Relaxed structures from a DFT study of F on Se's site in CdSe (P63mc)

They can include metastable forms and reference structures, such as a clean host or a free molecule. Learned potentials proposed many of the starting structures, and made any amorphous part.

A periodic cell (Cd48FSe47, atomic moments summing to 0.5 μB), relaxed in r2SCAN+rVV10:
96
Lattice="0 0 14.0861 12.9489 7.476 0 0 14.9521 0" pbc="T T T"
Cd 4.339 2.508 0.003
Cd 2.19 6.227 0.02
Cd 4.321 9.965 0.023
Cd 8.611 9.984 0.015
Cd 2.141 13.676 0.008
Cd 8.634 17.434 0.017
Cd 0 2.491 0.204
Se 4.236 2.515 2.65
Se 6.5 6.244 2.634
Se 10.851 6.278 2.643
Se 0.006 9.927 2.633
F 12.932 9.965 2.64
Se 10.813 13.613 2.646
Se 6.45 13.719 2.636
Se 2.139 6.146 2.664
Se 4.323 9.973 2.669
Se 8.716 9.989 2.66
Se 2.091 13.76 2.655
Se 8.643 17.439 2.665
Cd 0.001 4.779 3.448
Cd 10.953 8.803 3.449
Cd 1.993 1.341 3.451
Cd 4.357 5.002 3.549
Cd 8.68 5.011 3.499
Cd 2.167 8.668 3.511
Cd 6.526 8.746 3.511
Cd 4.266 12.497 3.514
Cd 10.803 16.128 3.501
Cd 6.429 16.226 3.498
Cd 12.945 19.881 3.547
Cd 8.595 12.483 3.551
Se 2.103 1.275 6.107
Se -0.001 4.916 6.104
Se 10.85 8.747 6.105
Se 6.458 16.204 6.149
Se 8.655 19.945 6.15
Se 4.331 4.982 6.19
Se 2.166 8.699 6.16
Se 6.493 8.729 6.16
Se -0.001 12.442 6.19
Se 4.297 12.466 6.163
Se 8.623 12.458 6.192
Se 10.798 16.169 6.152
Cd 4.283 2.472 7.025
Cd 2.132 6.199 7.018
Cd 6.498 6.235 7.042
Cd 10.8 6.263 7.03
Cd 0.004 9.938 7.042
Cd 8.672 9.947 7.024
Cd 4.321 9.965 7.033
Cd 2.146 13.74 7.026
Cd 6.456 13.714 7.039
Cd 10.82 13.675 7.029
Cd 8.637 17.44 7.001
Cd 0 2.489 7.151
Se 2.135 6.21 9.678
Se 6.487 6.234 9.688
Se 10.801 6.263 9.686
Se 8.667 9.946 9.682
Se 0.012 9.954 9.688
Se 4.323 9.969 9.681
Se 2.162 13.738 9.684
Se 6.473 13.713 9.685
Se 10.824 13.686 9.686
Se 4.293 17.425 9.682
Se 8.643 17.444 9.655
Se 0.004 2.489 9.772
Cd 4.317 4.98 10.52
Cd 0.008 12.459 10.523
Cd 8.639 12.453 10.519
Cd 6.479 16.216 10.544
Cd 10.79 16.186 10.544
Cd 8.654 19.933 10.541
Cd 2.174 8.702 10.559
Cd 6.488 8.733 10.559
Cd 4.31 12.465 10.554
Cd 2.159 1.247 10.663
Cd 0.009 4.977 10.661
Cd 10.799 8.724 10.67
Se 4.325 4.982 13.176
Se 2.173 8.707 13.211
Se 6.476 8.72 13.211
Se 0 12.437 13.178
Se 4.302 12.453 13.207
Se 8.613 12.455 13.175
Se 6.476 16.2 13.199
Se 10.784 16.182 13.198
Se 8.638 19.92 13.195
Se 2.131 1.259 13.321
Se 0.003 4.951 13.319
Se 10.816 8.732 13.326
Cd 6.48 6.22 14.07
Cd 0.001 9.947 14.069
Cd 6.463 13.704 14.073
Cd 10.754 13.699 14.084
Cd 10.798 21.144 14.082

A periodic cell (Cd24FSe23, charge +1), relaxed in r2SCAN+rVV10:
48
Lattice="8.6326 0 -7.0431 -4.3163 7.476 -7.0431 4.3163 7.476 7.0431" pbc="T T T"
Cd 4.352 4.973 -10.548
Cd 1.698 8.444 -10.4
Se 6.439 8.743 -8.02
Se 4.279 4.966 -7.912
Se 2.161 8.697 -7.88
Cd 6.421 6.253 -7.095
Cd 8.602 9.947 -7.051
Cd 2.124 6.189 -6.998
Cd 4.343 9.976 -7.023
F 9.125 2.788 -4.593
Se 6.504 13.654 -4.471
Se 4.28 2.549 -4.408
Se 2.159 6.24 -4.364
Se 6.552 6.179 -4.446
Se -2.172 6.319 -4.363
Se 4.346 9.93 -4.399
Se 8.668 9.962 -4.396
Se 0.028 10.053 -4.424
Cd 8.753 4.935 -3.653
Cd -2.155 8.862 -3.628
Cd 2.117 1.305 -3.479
Cd -0.006 5.028 -3.46
Cd 4.361 5.051 -3.508
Cd 2.149 8.741 -3.525
Cd 6.532 8.683 -3.529
Cd 4.351 12.417 -3.524
Cd 0.118 12.526 -3.507
Cd 10.823 8.738 -3.446
Se 8.613 4.932 -0.997
Se 4.324 4.99 -0.878
Se 2.139 8.733 -0.885
Se 6.462 8.707 -0.886
Se -0.003 12.447 -0.87
Se 4.302 12.442 -0.879
Se 2.151 1.225 -0.812
Se 0 5.002 -0.795
Se 10.863 8.759 -0.77
Cd 10.749 6.205 -0.099
Cd 4.315 2.503 -0.017
Cd 6.492 6.215 -0.019
Cd 2.186 6.258 0.003
Cd 8.622 9.936 -0.03
Cd 4.301 9.95 0.007
Cd 2.151 13.658 0.037
Cd 0.084 2.546 0.116
Se 6.565 6.293 2.635
Se 2.251 6.254 2.65
Se 4.299 10.021 2.661

A periodic cell (Cd48FSe47, charge +1), relaxed in r2SCAN+rVV10:
96
Lattice="0 0 14.0861 12.9489 7.476 0 0 14.9521 0" pbc="T T T"
Cd 4.361 2.538 0.024
Cd 2.239 6.232 -0.001
Cd 4.328 9.968 0.01
Cd 8.607 10.017 0.016
Cd 2.127 13.646 0.018
Cd 10.731 13.709 0.003
Cd 8.637 17.441 0.006
Cd 10.824 21.116 0.017
Se 2.129 6.121 2.643
Se 6.515 6.248 2.612
Se 0.011 9.922 2.614
Se 10.833 13.586 2.644
Se 6.452 13.73 2.61
Se 4.202 2.516 2.662
Se 10.879 6.321 2.655
Se 4.334 9.983 2.654
Se 8.764 9.987 2.655
Se 2.084 13.812 2.657
Se 8.642 17.443 2.65
F 0.001 2.481 3.181
Cd 4.372 5.017 3.53
Cd 8.699 5.022 3.48
Cd 2.176 8.658 3.476
Cd 6.546 8.751 3.481
Cd 0.012 12.395 3.517
Cd 4.263 12.515 3.484
Cd 8.583 12.485 3.526
Cd 10.799 16.123 3.476
Cd 6.422 16.232 3.484
Cd 2.008 1.345 3.573
Cd 0.008 4.852 3.579
Cd 10.954 8.809 3.566
Se 2.164 8.707 6.122
Se 6.489 8.724 6.125
Se 4.308 12.461 6.127
Se 6.472 16.196 6.128
Se 10.794 16.181 6.122
Se 8.641 19.931 6.125
Se 2.119 1.274 6.193
Se 0.002 4.914 6.197
Se 4.335 4.992 6.165
Se 10.848 8.742 6.189
Se 0.006 12.435 6.155
Se 8.614 12.467 6.162
Cd 2.161 6.229 7.007
Cd 6.503 6.241 7.024
Cd 0.004 9.936 7.019
Cd 4.321 9.964 6.996
Cd 8.639 9.966 7
Cd 2.158 13.7 7.006
Cd 6.45 13.713 7.032
Cd 10.787 13.703 7.006
Cd 4.331 17.447 7.011
Cd 8.638 17.436 7
Cd 10.794 21.167 7.002
Cd 0.007 2.474 7.221
Se 4.332 9.972 9.645
Se 8.634 9.979 9.65
Se 8.645 17.442 9.649
Se 2.184 6.236 9.656
Se 6.5 6.244 9.669
Se 0.014 9.947 9.664
Se 2.161 13.695 9.656
Se 6.466 13.718 9.676
Se 10.799 13.713 9.654
Se 4.327 17.44 9.659
Se 10.794 21.179 9.652
Se 0.006 2.49 9.848
Cd 4.342 4.98 10.51
Cd 2.187 8.726 10.54
Cd 6.481 8.738 10.545
Cd -0.001 12.447 10.509
Cd 4.315 12.452 10.546
Cd 8.633 12.474 10.511
Cd 6.489 16.212 10.546
Cd 10.794 16.201 10.543
Cd 8.642 19.926 10.54
Cd 0.018 5.055 10.557
Cd 10.729 8.693 10.568
Cd 2.217 16.156 10.576
Se 4.358 4.988 13.166
Se 0.01 5.061 13.228
Se 2.186 8.708 13.191
Se 6.488 8.74 13.195
Se 10.737 8.681 13.239
Se 0.004 12.419 13.166
Se 4.296 12.453 13.196
Se 8.608 12.471 13.167
Se 2.221 16.163 13.245
Se 6.475 16.214 13.197
Se 10.782 16.183 13.194
Se 8.657 19.927 13.191
Cd 0.004 2.5 13.454
Cd 6.448 13.717 14.049
Cd 6.512 6.244 14.051
Cd 0.01 9.926 14.053

A periodic cell (Cd24FSe23, charge +1), relaxed in r2SCAN+rVV10:
48
Lattice="8.6326 0 -7.0431 -4.3163 7.476 -7.0431 4.3163 7.476 7.0431" pbc="T T T"
Se 2.196 8.726 -7.989
Se 6.407 8.74 -7.982
Se 4.277 4.965 -7.922
Cd 6.418 6.239 -7.092
Cd 6.438 13.647 -7.093
Cd 8.608 2.474 -6.975
Cd 2.132 6.235 -7.049
Cd 8.593 9.934 -7.046
Cd 4.294 9.955 -6.967
Se 4.39 2.527 -4.375
F 8.609 2.518 -4.401
Se 6.507 6.177 -4.439
Se -2.184 6.266 -4.376
Se 2.128 6.26 -4.396
Se 8.654 9.928 -4.396
Se -0.044 10.011 -4.448
Se 6.551 13.771 -4.442
Se 4.337 9.986 -4.346
Cd 6.574 1.303 -3.579
Cd 8.639 4.9 -3.584
Cd -2.167 8.759 -3.566
Cd 2.202 1.282 -3.466
Cd -0.005 4.99 -3.466
Cd 4.303 5.036 -3.53
Cd 6.502 8.681 -3.517
Cd 10.818 8.693 -3.474
Cd 2.129 8.758 -3.518
Cd 8.633 12.422 -3.521
Cd 0.077 12.488 -3.515
Cd 4.39 12.514 -3.519
Se 8.604 4.915 -0.949
Se 4.307 4.987 -0.887
Se 2.131 8.712 -0.871
Se 6.449 8.699 -0.873
Se -0.012 12.428 -0.876
Se 4.308 12.445 -0.876
Se 2.126 1.237 -0.785
Se -0.018 4.951 -0.785
Se 10.779 8.715 -0.793
Cd 4.34 2.487 -0.06
Cd 2.165 6.229 0.016
Cd 6.474 6.208 -0.009
Cd 4.292 9.949 0.018
Cd 8.581 9.956 0.016
Cd 2.147 13.655 0.013
Se 6.535 6.273 2.646
Se 2.166 6.17 2.67
Se 4.334 9.97 2.68

A periodic cell (Cd24FSe23, charge -1), relaxed in r2SCAN+rVV10:
48
Lattice="8.6326 0 -7.0431 -4.3163 7.476 -7.0431 4.3163 7.476 7.0431" pbc="T T T"
Se 2.142 8.694 -8.251
Se 6.393 8.682 -7.979
Se 4.26 4.927 -7.929
Cd 0.01 9.872 -7.179
Cd 6.47 6.163 -7.12
Cd 2.12 6.286 -7.135
Cd 4.179 9.864 -7.081
Cd 8.543 9.942 -7.084
Cd 8.455 2.313 -6.292
Se 0.034 9.968 -4.498
Se 4.372 2.407 -4.356
Se 2.13 6.225 -4.447
Se 6.5 6.199 -4.442
Se -2.164 6.263 -4.373
Se 4.282 9.96 -4.432
Se 8.62 9.963 -4.432
Se 6.452 13.744 -4.406
Cd 7.002 1.47 -4.053
F 9.577 3.156 -4.086
Cd 4.305 4.927 -3.604
Cd 6.46 8.709 -3.558
Cd -2.192 8.806 -3.6
Cd 4.319 12.468 -3.553
Cd 8.587 12.469 -3.55
Cd 8.723 5.124 -3.483
Cd 2.132 8.706 -3.524
Cd 10.796 8.76 -3.491
Cd 2.159 1.285 -3.403
Cd -0.001 4.977 -3.432
Se 4.261 4.942 -0.937
Se 8.556 4.926 -0.863
Se 2.075 8.653 -0.881
Se 6.391 8.703 -0.906
Se 10.738 8.7 -0.874
Se -0.047 12.44 -0.904
Se 4.266 12.437 -0.893
Se -0.063 4.723 -0.763
Se 1.985 1.3 -0.738
Cd 2.052 6.114 -0.046
Cd 6.396 6.21 -0.016
Cd 10.718 6.203 -0.003
Cd 4.228 9.935 -0.002
Cd 8.569 9.898 0.047
Cd 2.116 13.715 -0.011
Se 2.229 6.302 2.594
Se 6.472 6.276 2.644
Se 4.326 9.98 2.642
Cd 4.333 4.965 3.479

A periodic cell (Cd24FSe23, atomic moments summing to 0.5 μB), relaxed in r2SCAN+rVV10:
48
Lattice="8.6326 0 -7.0431 -4.3163 7.476 -7.0431 4.3163 7.476 7.0431" pbc="T T T"
Cd 6.315 8.828 -10.672
Se 4.276 4.959 -7.954
Se 2.195 8.73 -8.02
Se 6.399 8.735 -8.009
Cd 6.424 6.243 -7.111
Cd 2.141 6.253 -7.072
Cd 8.569 9.93 -7.071
Cd 4.289 9.95 -6.967
Cd 8.604 2.449 -6.905
Se 6.513 6.182 -4.453
Se 4.421 2.5 -4.385
Se -2.182 6.28 -4.381
Se 2.13 6.252 -4.415
Se 8.644 9.923 -4.417
Se -0.065 9.983 -4.444
Se 6.533 13.794 -4.431
Se 4.318 9.997 -4.342
F 8.704 2.555 -4.23
Cd 6.731 1.385 -3.647
Cd 8.635 4.814 -3.613
Cd 4.307 5.018 -3.565
Cd 8.627 12.425 -3.562
Cd 2.225 1.278 -3.498
Cd -0.02 4.989 -3.49
Cd 6.486 8.675 -3.529
Cd 2.108 8.75 -3.529
Cd 0.056 12.469 -3.533
Cd 4.38 12.533 -3.524
Se 8.613 4.916 -0.95
Se 4.301 4.987 -0.911
Se 2.124 8.71 -0.879
Se 6.449 8.703 -0.879
Se -0.013 12.436 -0.887
Se 4.303 12.453 -0.876
Se 2.135 1.252 -0.827
Se -0.027 4.925 -0.819
Se 10.779 8.71 -0.839
Cd 4.353 2.486 -0.059
Cd 2.143 6.214 -0.006
Cd 6.48 6.199 -0.035
Cd 10.75 6.183 -0.038
Cd 4.288 9.953 0.009
Cd 8.596 9.957 0.011
Cd 2.138 13.683 0.011
Se 2.151 6.154 2.648
Se 6.512 6.257 2.62
Se 4.337 9.958 2.666
Cd 2.176 8.671 3.535

A periodic cell (Cd24FSe23, charge +1), relaxed in HSE06:
48
Lattice="8.6326 0 -7.0431 -4.3163 7.476 -7.0431 4.3163 7.476 7.0431" pbc="T T T"
Cd 2.298 8.807 -10.487
Cd 6.371 8.811 -10.494
Se 4.276 4.976 -7.915
Se 2.173 8.741 -7.874
Se 6.409 8.718 -7.878
Cd 2.129 6.231 -7.024
Cd 6.405 6.211 -7.021
Cd 8.598 9.935 -7.028
Cd 6.479 13.655 -7.023
Cd 4.298 9.956 -6.899
Se 4.464 2.529 -4.394
Se 6.549 6.16 -4.378
Se -2.218 6.341 -4.384
Se 2.163 6.276 -4.382
Se -0.089 9.986 -4.373
Se 8.626 9.958 -4.386
Se 6.548 13.816 -4.38
Se 4.33 9.99 -4.282
F 8.649 2.511 -3.813
Cd 2.279 1.269 -3.564
Cd -0.03 5.074 -3.557
Cd 8.651 4.852 -3.452
Cd 4.322 5.025 -3.522
Cd 6.498 8.675 -3.483
Cd 2.113 8.766 -3.479
Cd 8.642 12.448 -3.515
Cd 0.06 12.484 -3.508
Cd 4.396 12.523 -3.482
Se 2.209 1.213 -0.89
Se -0.031 5.028 -0.883
Se 4.313 4.984 -0.878
Se 10.72 8.663 -0.906
Se -0.011 12.427 -0.867
Se 8.63 4.932 -0.835
Se 2.137 8.709 -0.83
Se 6.457 8.709 -0.834
Se 4.298 12.45 -0.834
Cd -0.02 2.469 -0.68
Cd 4.322 2.52 0.026
Cd 2.169 6.21 0.01
Cd 6.471 6.215 0.009
Cd 8.604 9.976 0.01
Cd 2.124 13.666 0.019
Cd 4.295 9.954 0.052
Se 2.136 6.114 2.652
Se 6.525 6.24 2.654
Se 4.335 9.978 2.729
Cd 2.132 8.642 3.463

A periodic cell (Cd24FSe23, net moment 1 μB), relaxed in HSE06:
48
Lattice="8.6326 0 -7.0431 -4.3163 7.476 -7.0431 4.3163 7.476 7.0431" pbc="T T T"
Cd 6.303 8.83 -10.665
Se 2.195 8.728 -7.985
Se 6.408 8.741 -7.993
Se 4.284 4.953 -7.93
Cd 2.147 6.242 -7.054
Cd 6.434 6.245 -7.106
Cd 8.584 9.932 -7.059
Cd 6.446 13.66 -7.08
Cd 4.297 9.954 -6.959
Cd 8.617 2.467 -6.846
Se 4.402 2.496 -4.365
F 8.636 2.57 -4.422
Se 2.131 6.248 -4.398
Se 6.504 6.192 -4.444
Se -2.17 6.267 -4.358
Se 8.649 9.927 -4.403
Se -0.062 9.981 -4.428
Se 6.531 13.777 -4.426
Se 4.317 9.99 -4.338
Cd 6.702 1.363 -3.614
Cd 8.632 4.83 -3.605
Cd 4.31 5.018 -3.55
Cd 2.205 1.274 -3.464
Cd -0.008 4.975 -3.465
Cd 2.11 8.745 -3.518
Cd 6.49 8.684 -3.518
Cd 10.813 8.69 -3.477
Cd 8.633 12.426 -3.541
Cd 0.056 12.463 -3.525
Cd 4.377 12.521 -3.513
Se 8.615 4.923 -0.936
Se 4.304 4.988 -0.897
Se 2.134 8.71 -0.869
Se 6.46 8.703 -0.869
Se 0.002 12.435 -0.877
Se 4.308 12.451 -0.865
Se 2.128 1.247 -0.796
Se -0.014 4.932 -0.796
Se 10.802 8.72 -0.806
Cd 4.347 2.486 -0.045
Cd 2.154 6.222 0.017
Cd 6.477 6.203 -0.014
Cd 4.298 9.952 0.015
Cd 8.605 9.95 0.032
Cd 2.149 13.675 0.037
Se 6.514 6.258 2.644
Se 2.156 6.174 2.667
Se 4.336 9.955 2.671

A periodic cell (Cd24FSe23, charge -1), relaxed in HSE06:
48
Lattice="8.6326 0 -7.0431 -4.3163 7.476 -7.0431 4.3163 7.476 7.0431" pbc="T T T"
Cd 2.911 8.75 -10.61
Cd 5.714 8.8 -10.634
Se 4.301 4.923 -7.918
Se 2.121 8.708 -7.909
Se 6.436 8.732 -7.929
Cd 6.428 6.251 -7.074
Cd 2.17 6.234 -7.035
Cd 4.279 9.88 -6.97
Cd 8.592 9.914 -7.006
Cd 6.461 13.624 -7.022
Cd 4.342 2.466 -6.921
Cd -0.009 9.913 -6.923
F 8.825 3.373 -4.976
Se -2.136 6.223 -4.36
Se 2.226 6.191 -4.379
Se 6.454 6.24 -4.406
Se 8.667 9.891 -4.352
Se 6.482 13.672 -4.388
Se 4.622 2.351 -4.299
Se -0.294 9.843 -4.3
Se 4.223 9.938 -4.323
Cd 0.032 4.968 -3.563
Cd 8.673 5.09 -3.591
Cd 8.656 12.42 -3.563
Cd 2.348 1.221 -3.491
Cd 4.365 4.856 -3.51
Cd 1.981 8.701 -3.522
Cd 6.44 8.727 -3.493
Cd 0.027 12.341 -3.534
Cd 4.347 12.447 -3.493
Se 8.633 4.9 -0.941
Se -0.019 5.024 -0.911
Se 2.146 8.711 -0.859
Se 0.004 12.407 -0.871
Se 2.14 1.214 -0.831
Se 4.305 4.926 -0.845
Se 6.505 8.691 -0.832
Se 10.836 8.697 -0.791
Se 4.314 12.433 -0.838
Cd 0.025 2.554 0.008
Cd 2.151 6.211 0.006
Cd 6.489 6.168 -0.012
Cd 4.32 9.931 0.022
Cd 2.136 13.656 0.063
Se 6.486 6.185 2.653
Se 2.249 6.268 2.656
Se 4.444 9.915 2.675
Cd 2.256 8.74 3.597

A periodic cell (Cd24FSe23, charge +1), relaxed in DD-RSH-CAM:
48
Lattice="8.6326 0 -7.0431 -4.3163 7.476 -7.0431 4.3163 7.476 7.0431" pbc="T T T"
Cd 2.312 8.815 -10.492
Cd 6.356 8.82 -10.499
Se 4.276 4.976 -7.914
Se 2.175 8.742 -7.88
Se 6.407 8.718 -7.883
Cd 2.129 6.233 -7.025
Cd 6.406 6.213 -7.02
Cd 8.596 9.935 -7.029
Cd 6.478 13.655 -7.022
Cd 4.298 9.956 -6.899
Se 4.472 2.529 -4.393
Se 6.554 6.155 -4.377
Se -2.221 6.349 -4.382
Se 2.164 6.276 -4.382
Se -0.095 9.984 -4.372
Se 8.625 9.959 -4.386
Se 6.549 13.822 -4.379
Se 4.33 9.99 -4.28
F 8.648 2.511 -3.814
Cd 2.283 1.269 -3.565
Cd -0.033 5.078 -3.558
Cd 8.651 4.835 -3.457
Cd 4.323 5.025 -3.522
Cd 6.498 8.672 -3.483
Cd 2.111 8.768 -3.48
Cd 8.641 12.449 -3.516
Cd 0.059 12.483 -3.508
Cd 4.398 12.524 -3.483
Se 2.21 1.212 -0.889
Se -0.032 5.029 -0.882
Se 4.314 4.983 -0.878
Se 10.72 8.662 -0.906
Se -0.012 12.427 -0.867
Se 8.63 4.93 -0.84
Se 2.138 8.709 -0.83
Se 6.456 8.71 -0.833
Se 4.298 12.45 -0.834
Cd -0.019 2.469 -0.675
Cd 4.323 2.519 0.027
Cd 2.169 6.209 0.011
Cd 6.472 6.214 0.008
Cd 8.604 9.976 0.01
Cd 2.124 13.667 0.02
Cd 4.295 9.954 0.056
Se 2.131 6.108 2.654
Se 6.526 6.239 2.654
Se 4.335 9.978 2.737
Cd 2.129 8.637 3.462

A periodic cell (Cd24FSe23, net moment 1 μB), relaxed in DD-RSH-CAM:
48
Lattice="8.6326 0 -7.0431 -4.3163 7.476 -7.0431 4.3163 7.476 7.0431" pbc="T T T"
Cd 6.289 8.838 -10.672
Se 2.195 8.729 -7.991
Se 6.407 8.741 -8
Se 4.284 4.953 -7.93
Cd 2.147 6.244 -7.055
Cd 6.435 6.245 -7.107
Cd 8.583 9.932 -7.06
Cd 6.445 13.661 -7.081
Cd 4.297 9.955 -6.961
Cd 8.617 2.467 -6.83
Se 4.407 2.493 -4.362
F 8.635 2.571 -4.423
Se 2.131 6.247 -4.397
Se 6.508 6.188 -4.444
Se -2.17 6.273 -4.355
Se 8.649 9.927 -4.403
Se -0.068 9.978 -4.427
Se 6.532 13.783 -4.426
Se 4.317 9.989 -4.337
Cd 6.716 1.371 -3.62
Cd 8.632 4.815 -3.611
Cd 4.311 5.017 -3.551
Cd 2.207 1.275 -3.462
Cd -0.009 4.976 -3.463
Cd 2.108 8.745 -3.519
Cd 6.49 8.681 -3.519
Cd 10.813 8.688 -3.475
Cd 8.633 12.428 -3.542
Cd 0.054 12.462 -3.526
Cd 4.378 12.523 -3.513
Se 8.615 4.922 -0.942
Se 4.304 4.987 -0.896
Se 2.133 8.709 -0.868
Se 6.461 8.703 -0.869
Se 0.002 12.435 -0.876
Se 4.307 12.452 -0.865
Se 2.123 1.25 -0.793
Se -0.014 4.927 -0.793
Se 10.806 8.722 -0.804
Cd 4.347 2.484 -0.045
Cd 2.152 6.221 0.018
Cd 6.479 6.202 -0.015
Cd 8.607 9.95 0.034
Cd 4.299 9.952 0.016
Cd 2.149 13.677 0.038
Se 6.513 6.259 2.644
Se 2.152 6.171 2.67
Se 4.336 9.955 2.672

A periodic cell (Cd24FSe23, charge -1), relaxed in DD-RSH-CAM:
48
Lattice="8.6326 0 -7.0431 -4.3163 7.476 -7.0431 4.3163 7.476 7.0431" pbc="T T T"
Cd 2.902 8.759 -10.617
Cd 5.722 8.811 -10.642
Se 4.301 4.922 -7.918
Se 2.119 8.709 -7.914
Se 6.437 8.732 -7.934
Cd 6.429 6.251 -7.075
Cd 2.17 6.235 -7.036
Cd 4.278 9.88 -6.972
Cd 8.592 9.913 -7.008
Cd 6.46 13.626 -7.023
Cd 4.344 2.465 -6.922
Cd -0.011 9.913 -6.924
F 8.825 3.371 -4.975
Se -2.135 6.228 -4.357
Se 2.227 6.19 -4.379
Se 6.458 6.236 -4.406
Se 8.667 9.89 -4.352
Se 6.481 13.675 -4.387
Se 4.619 2.351 -4.299
Se -0.293 9.842 -4.299
Se 4.222 9.938 -4.323
Cd 0.032 4.969 -3.561
Cd 8.674 5.074 -3.598
Cd 8.656 12.421 -3.563
Cd 2.348 1.219 -3.489
Cd 4.366 4.856 -3.509
Cd 1.981 8.7 -3.522
Cd 6.44 8.725 -3.494
Cd 0.025 12.342 -3.534
Cd 4.346 12.448 -3.492
Se 8.634 4.898 -0.946
Se -0.019 5.019 -0.909
Se 2.147 8.71 -0.859
Se 0.004 12.408 -0.87
Se 2.136 1.217 -0.829
Se 4.305 4.926 -0.844
Se 6.506 8.691 -0.833
Se 10.839 8.699 -0.788
Se 4.313 12.433 -0.837
Cd 0.026 2.554 0.024
Cd 2.15 6.21 0.007
Cd 6.491 6.167 -0.013
Cd 4.321 9.93 0.022
Cd 2.136 13.659 0.064
Se 6.485 6.185 2.652
Se 2.245 6.266 2.657
Se 4.446 9.916 2.676
Cd 2.256 8.739 3.598
